Relaxed structures: Hg2Zn3S4Se

Films of Hg2Zn3S4Se with (11-20) faces were cut to different thicknesses. Each has the bulk's composition, and bare surfaces. Indices refer to the conventional cell of the ordered crystal (R3m). The in-plane lattice was held at the bulk's, and all atoms relaxed.

The (11-20) surface of Hg2Zn3S4Se (R3m), 4.0 Å film, relaxed in PBEsol (Quantum ESPRESSO):
20
Lattice="16.4939 0.0011 0 -0.95 6.7886 0 0 0 14.9817" pbc="T T F"
S 5.172 1.895 6.191
S 11.741 2.844 6.193
Se 9.006 0.194 6.297
S 1.878 3.667 6.507
S 14.962 5.256 6.521
Zn 3.123 1.887 7.128
Zn 9.744 2.317 7.1
Hg 6.598 0.104 7.2
Zn -0.253 3.528 7.21
Hg 12.655 4.902 7.299
Hg 13.13 1.508 7.683
Zn 0.222 0.134 7.772
Hg 6.123 3.498 7.782
Zn 2.648 5.281 7.854
Zn 9.269 5.711 7.882
S 2.353 0.273 8.475
S 15.437 1.862 8.461
Se 8.531 3.588 8.684
S 4.697 5.289 8.791
S 11.266 6.238 8.789

The (11-20) surface of Hg2Zn3S4Se (R3m), 5.9 Å film, relaxed in PBEsol (Quantum ESPRESSO):
30
Lattice="16.4939 0.0011 0 -0.95 6.7886 0 0 0 16.9635" pbc="T T F"
S 5.144 2.104 6.219
S 11.92 2.529 6.213
Se 8.195 6.682 6.335
S 1.916 3.84 6.518
S 15.048 5.627 6.519
Hg 6.672 0.285 6.742
Hg 12.819 4.705 6.805
Zn 9.825 2.109 6.896
Zn 3.032 1.932 6.981
Zn -0.259 3.758 7.021
Zn 16.445 0.025 8.482
S 2.313 0.35 8.482
Hg 12.804 1.705 8.482
S 15.403 2.161 8.482
Hg 5.791 3.114 8.482
Se 8.539 3.387 8.482
Zn 2.485 5.007 8.482
S 4.754 5.425 8.482
Zn 9.013 5.82 8.482
S 11.35 6.014 8.482
Zn -0.259 3.758 9.942
Zn 3.032 1.932 9.983
Zn 9.825 2.109 10.067
Hg 6.672 0.285 10.221
Hg 12.819 4.705 10.159
S 1.916 3.84 10.445
S 15.048 5.627 10.445
Se 8.195 6.682 10.629
S 5.144 2.104 10.744
S 11.92 2.529 10.751

The (11-20) surface of Hg2Zn3S4Se (R3m), 7.9 Å film, relaxed in PBEsol (Quantum ESPRESSO):
40
Lattice="16.4939 0.0011 0 -0.95 6.7886 0 0 0 18.9452" pbc="T T F"
S 5.099 1.974 6.126
S 11.897 2.677 6.094
Se 8.189 6.783 6.306
S 1.94 3.781 6.554
S 15.075 5.547 6.583
Hg 6.666 0.243 6.863
Zn 9.867 2.18 6.917
Hg 12.787 4.788 6.972
Zn 3.062 1.893 7.099
Zn -0.211 3.72 7.153
Hg 5.942 3.199 8.148
Hg 12.937 1.729 8.176
Zn 2.501 5.016 8.417
Zn 9.054 5.856 8.367
S 15.453 2.11 8.538
Se 8.588 3.448 8.489
Zn -0.933 6.778 8.461
S 2.348 0.334 8.586
S 4.775 5.394 8.559
S 11.364 6.105 8.568
S 5.25 2 10.386
S 11.839 2.711 10.378
S 1.873 3.728 10.359
S 14.978 5.504 10.408
Se 9.063 0.054 10.456
Zn 2.976 1.622 10.528
Zn -0.458 3.384 10.484
Zn 9.529 2.462 10.578
Hg 12.462 5.123 10.769
Hg 5.467 6.593 10.797
Zn 0.264 0.325 11.793
Zn 2.587 5.287 11.846
Hg 13.262 1.394 11.973
Zn 9.392 5.575 12.028
Hg 6.191 3.637 12.082
S 2.415 0.386 12.391
S 15.55 2.153 12.362
Se 8.664 3.389 12.639
S 4.624 5.368 12.819
S 11.422 6.072 12.851
